Monoclinic Nb2CrW2 from first principles

Nb2CrW2 was derived from V3W2 (C2/m) by replacing V by Cr, then replacing 66.7% of the Cr by Nb in an ordered pattern.

Method
We optimised the atoms and lattice with plane-wave r2SCAN in our DFT code, keeping the symmetry. We then ran the hybrid HSE06 (our DFT code) on the result. For comparison we relaxed it with PBEsol (our DFT code) and the machine-learned potential MACE-MPA-0.

Computing times, on virtual CPUs of a shared AMD EPYC server
Method | k-points | One run
r2SCAN (our DFT code) | 8×8×6 | 2.2 min on 1 CPU
r2SCAN (VASP) | 8×8×6 | not given
PBEsol (our DFT code) | 8×8×6 | 83 s on 1 CPU
rMS-RPBEl (VASP) | 8×8×6 | not given
r2SCAN (our DFT code, second run) | 8×8×6 | 82 s on 1 CPU
HSE06 (our DFT code) | 8×8×6 | 83 s on 12 CPUs
MACE-MPA-0 | n/a | under 1 s on 1 CPU
One run is the wall time to compute the 10-atom cell from scratch, at fixed geometry with those k-points, plus any analysis of its bands, orbitals and charges, which differs between methods.

The properties listed below are for a state with no moment on Cr. HSE06 tends to make a metal's bands too wide and its moments too large, so a GGA is often nearer to measurement. The density of states is a broadened average over interpolated bands, and can be 20% or more from the value at the Fermi level itself.

Properties
Property | r2SCAN | HSE06 | PBEsol | MACE-MPA-0
Formation energy (eV/atom) | 0.078 | n/a | 0.022 | 0.010
Volume per atom (Å³) | 15.89 | n/a | 15.57 | 16.02
Density of states within 0.4 eV of E_F (states/eV per atom) | 0.60 | 0.48 | 0.62 | n/a

It has no band gap in r2SCAN, and the states at the Fermi level are mainly Nb d, Cr d and W d. It has none in HSE06 either.

Stability
At 0 K, MACE-MPA-0 finds no imaginary vibration in a supercell of 80 atoms. In r2SCAN it is unstable against its elements.

Structure
The crystal is monoclinic, C2/m (No. 12), with a = 13.173 Å, b = 4.455 Å, c = 5.472 Å, β = 98.2°. Its sites are Nb 4i (0.1007, 0, 0.449), 4i (0.6998, 0, 0.145); Cr 4i (0.9073, 0, 0.050); W 4i (0.3020, 0, 0.349), 4i (0.4950, 0, 0.244).